Magnetic moments of Zr2Ni2In (P4/mbm)

The starting structure is Materials Project mp-19906.

VASP relaxed the atoms and the lattice in PBE, with PBE PAW potentials (Ni_pv, Zr_sv, In_d), a 520 eV cutoff, Gaussian smearing of 0.1 eV and 4×4×8 k-points along the computed cell's own vectors. The spins are collinear and spin–orbit coupling is left out, so no moment has an orbital part. An atom's moment is the part within a sphere round it, so the atoms' moments needn't add up to the cell's.

Computing times, on virtual CPUs of a shared Intel Xeon server
Method | k-points | Work | Runs | Total CPU time
PBE (VASP) | 4×4×8 | 1 cell of 10 atoms, relaxed | 6 | 7.3 h
A total includes any relaxation, mostly from another method's geometry, and further runs for band edges, spin states, other properties or references, whose cells and meshes can differ.

The PBE formation energy is against the pure elements, each relaxed by the same method, and has no fitted corrections. In a test on known compounds, such values lay typically 0.05 eV per atom from measured enthalpies, and over 0.18 in one case of ten. It doesn't show whether the crystal is stable against other compounds.

The crystal is tetragonal, P4/mbm (No. 127), with a = 7.212 Å, c = 3.336 Å. These and the sites are of the conventional cell, and the computed one has 10 atoms.

Element | Site | Position | Spin moment in PBE (μB)
Ni | 4g | 0.3752, 0.1248, 0 | 0.00
Zr | 4h | 0.1683, 0.3317, 1/2 | 0.00
In | 2a | 0, 0, 0 | 0.00

Property | Method and value
Net spin moment of the 10-atom cell | PBE gives 0.00 μB
Formation energy | PBE gives −0.517 eV/atom
Volume | PBE gives 17.35 Å³ per atom

In PBE the state given has no atom with a moment of 0.1 μB or more, and no gap or one of under 0.1 eV. Its spins started with sizes of 1.5 μB on Ni. The crystal was first relaxed from a start with parallel spins, and two other patterns of signs were then tried at that geometry. Both ended with much the same moments as the first. An order that wasn't tried may lie lower. The relaxation kept the symmetry of the atoms and their starting spins. Any distortions of under 0.02 Å were then averaged out.